Relaxed structures: TaWN

In TaWN, one N atom in 9 (site 2 of 2) was replaced by C or S. All runs used one cell of 27 atoms, in which the atoms and the lattice relaxed.

TaWN (P31m), relaxed in r2SCAN+SOC:
{"group": "P31m", "cell": {"a": 5.197, "c": 4.914}, "sites": [["N", "1a", 0, 0, 0.9909], ["N", "2b", "1/3", "2/3", 0.5113], ["Ta", "3c", 0, 0.6714, 0.2485], ["W", "3c", 0, 0.3178, 0.7469]]}

TaWN (P31m), relaxed in HSE06:
{"group": "P31m", "cell": {"a": 5.18, "c": 4.906}, "sites": [["N", "1a", 0, 0, 0.0098], ["N", "2b", "1/3", "2/3", 0.4879], ["Ta", "3c", 0, 0.3278, 0.7506], ["W", "3c", 0, 0.6833, 0.2542]]}

TaWN (P31m), relaxed in HSEsol:
{"group": "P31m", "cell": {"a": 5.151, "c": 4.879}, "sites": [["N", "1a", 0, 0, 0.9902], ["N", "2b", "1/3", "2/3", 0.5119], ["Ta", "3c", 0, 0.672, 0.2493], ["W", "3c", 0, 0.3173, 0.746]]}

C substituting for N (site 2 of 2) in TaWN (P31m), 1 in 9, relaxed in r2SCAN:
{"group": "R3m", "cell": {"a": 9.027, "c": 14.709}, "sites": [["C", "3a", 0, 0, 0.0047], ["N", "3a", 0, 0, 0.3363], ["N", "3a", 0, 0, 0.6698], ["N", "18c", 0.0008, 0.3338, 0.4963], ["Ta", "9b", 0.2187, 0.1093, 0.9171], ["Ta", "9b", 0.2193, 0.1097, 0.2502], ["Ta", "9b", 0.2195, 0.1098, 0.5836], ["W", "9b", 0.1061, 0.2123, 0.7506], ["W", "9b", 0.1062, 0.2124, 0.4176], ["W", "9b", 0.1071, 0.2141, 0.0847]]}

C substituting for N (site 2 of 2) in TaWN (P31m), 1 in 9, relaxed in PBEsol:
{"group": "R3m", "cell": {"a": 8.99, "c": 14.628}, "sites": [["C", "3a", 0, 0, 0.0043], ["N", "3a", 0, 0, 0.3366], ["N", "3a", 0, 0, 0.6698], ["N", "18c", 0.0006, 0.3337, 0.4964], ["Ta", "9b", 0.2196, 0.1098, 0.9171], ["Ta", "9b", 0.2198, 0.1099, 0.2503], ["Ta", "9b", 0.2201, 0.1101, 0.5837], ["W", "9b", 0.1067, 0.2134, 0.7506], ["W", "9b", 0.1068, 0.2137, 0.4175], ["W", "9b", 0.1076, 0.2152, 0.0845]]}

C substituting for N (site 2 of 2) in TaWN (P31m), 1 in 9, relaxed in r2SCAN+SOC:
{"group": "R3m", "cell": {"a": 9.027, "c": 14.697}, "sites": [["C", "3a", 0, 0, 0.0046], ["N", "3a", 0, 0, 0.3363], ["N", "3a", 0, 0, 0.6697], ["N", "18c", 0.0007, 0.3338, 0.4963], ["Ta", "9b", 0.2187, 0.1093, 0.9171], ["Ta", "9b", 0.2193, 0.1096, 0.2502], ["Ta", "9b", 0.2195, 0.1097, 0.5836], ["W", "9b", 0.1061, 0.2123, 0.7507], ["W", "9b", 0.1062, 0.2124, 0.4176], ["W", "9b", 0.107, 0.2141, 0.0847]]}

C substituting for N (site 2 of 2) in TaWN (P31m), 1 in 9, relaxed in HSE06:
{"group": "R3m", "cell": {"a": 8.995, "c": 14.692}, "sites": [["C", "3a", 0, 0, 0.005], ["N", "3a", 0, 0, 0.3364], ["N", "3a", 0, 0, 0.6701], ["N", "18c", 0.0008, 0.3338, 0.496], ["Ta", "9b", 0.218, 0.109, 0.9168], ["Ta", "9b", 0.2187, 0.1093, 0.5832], ["Ta", "9b", 0.2187, 0.1094, 0.2498], ["W", "9b", 0.1057, 0.2114, 0.418], ["W", "9b", 0.1058, 0.2116, 0.751], ["W", "9b", 0.1067, 0.2135, 0.0852]]}

C substituting for N (site 2 of 2) in TaWN (P31m), 1 in 9, relaxed in HSEsol:
{"group": "R3m", "cell": {"a": 8.944, "c": 14.617}, "sites": [["C", "3a", 0, 0, 0.0049], ["N", "3a", 0, 0, 0.3364], ["N", "3a", 0, 0, 0.6701], ["N", "18c", 0.0008, 0.3338, 0.4961], ["Ta", "9b", 0.2183, 0.1092, 0.9168], ["Ta", "9b", 0.2188, 0.1094, 0.5832], ["Ta", "9b", 0.2189, 0.1094, 0.2498], ["W", "9b", 0.1059, 0.2118, 0.418], ["W", "9b", 0.106, 0.212, 0.751], ["W", "9b", 0.107, 0.2139, 0.0851]]}

S substituting for N (site 2 of 2) in TaWN (P31m), 1 in 9, relaxed in r2SCAN:
{"group": "R3m", "cell": {"a": 9.234, "c": 14.464}, "sites": [["N", "3a", 0, 0, 0.3318], ["N", "3a", 0, 0, 0.6671], ["N", "18c", 0.0042, 0.3351, 0.4987], ["S", "3a", 0, 0, 0.0428], ["Ta", "9b", 0.2175, 0.1088, 0.2468], ["Ta", "9b", 0.2181, 0.1091, 0.9176], ["Ta", "9b", 0.2213, 0.1107, 0.5842], ["W", "9b", 0.0544, 0.5272, 0.7392], ["W", "9b", 0.1051, 0.2102, 0.7523], ["W", "9b", 0.1082, 0.2165, 0.4153]]}

S substituting for N (site 2 of 2) in TaWN (P31m), 1 in 9, relaxed in PBEsol:
{"group": "R3m", "cell": {"a": 9.205, "c": 14.349}, "sites": [["N", "3a", 0, 0, 0.3302], ["N", "3a", 0, 0, 0.6688], ["N", "18c", 0.0049, 0.334, 0.4986], ["S", "3a", 0, 0, 0.0416], ["Ta", "9b", 0.2183, 0.1092, 0.2455], ["Ta", "9b", 0.2193, 0.1096, 0.9177], ["Ta", "9b", 0.2213, 0.1106, 0.5846], ["W", "9b", 0.0567, 0.5283, 0.7409], ["W", "9b", 0.1065, 0.213, 0.7521], ["W", "9b", 0.1076, 0.2151, 0.4152]]}

S substituting for N (site 2 of 2) in TaWN (P31m), 1 in 9, relaxed in r2SCAN+SOC:
{"group": "R3m", "cell": {"a": 9.229, "c": 14.471}, "sites": [["N", "3a", 0, 0, 0.3319], ["N", "3a", 0, 0, 0.6667], ["N", "18c", 0.0045, 0.3355, 0.4987], ["S", "3a", 0, 0, 0.0421], ["Ta", "9b", 0.2172, 0.1086, 0.2467], ["Ta", "9b", 0.2181, 0.1091, 0.9176], ["Ta", "9b", 0.2212, 0.1106, 0.5841], ["W", "9b", 0.0549, 0.5274, 0.7399], ["W", "9b", 0.105, 0.21, 0.7521], ["W", "9b", 0.1082, 0.2163, 0.4153]]}

S substituting for N (site 2 of 2) in TaWN (P31m), 1 in 9, relaxed in HSE06:
{"group": "R3m", "cell": {"a": 9.207, "c": 14.409}, "sites": [["N", "3a", 0, 0, 0.3311], ["N", "3a", 0, 0, 0.6685], ["N", "18c", 0.0046, 0.3339, 0.4986], ["S", "3a", 0, 0, 0.0414], ["Ta", "9b", 0.2174, 0.1087, 0.2459], ["Ta", "9b", 0.2186, 0.1093, 0.9172], ["Ta", "9b", 0.221, 0.1105, 0.5845], ["W", "9b", 0.0554, 0.5277, 0.7401], ["W", "9b", 0.1056, 0.2112, 0.7527], ["W", "9b", 0.1075, 0.215, 0.4153]]}

S substituting for N (site 2 of 2) in TaWN (P31m), 1 in 9, relaxed in HSEsol:
{"group": "R3m", "cell": {"a": 9.159, "c": 14.319}, "sites": [["N", "3a", 0, 0, 0.3308], ["N", "3a", 0, 0, 0.669], ["N", "18c", 0.0046, 0.3338, 0.4985], ["S", "3a", 0, 0, 0.0415], ["Ta", "9b", 0.2174, 0.1087, 0.2457], ["Ta", "9b", 0.2187, 0.1094, 0.9172], ["Ta", "9b", 0.221, 0.1105, 0.5845], ["W", "9b", 0.0558, 0.5279, 0.7405], ["W", "9b", 0.106, 0.2121, 0.7525], ["W", "9b", 0.1073, 0.2145, 0.4155]]}
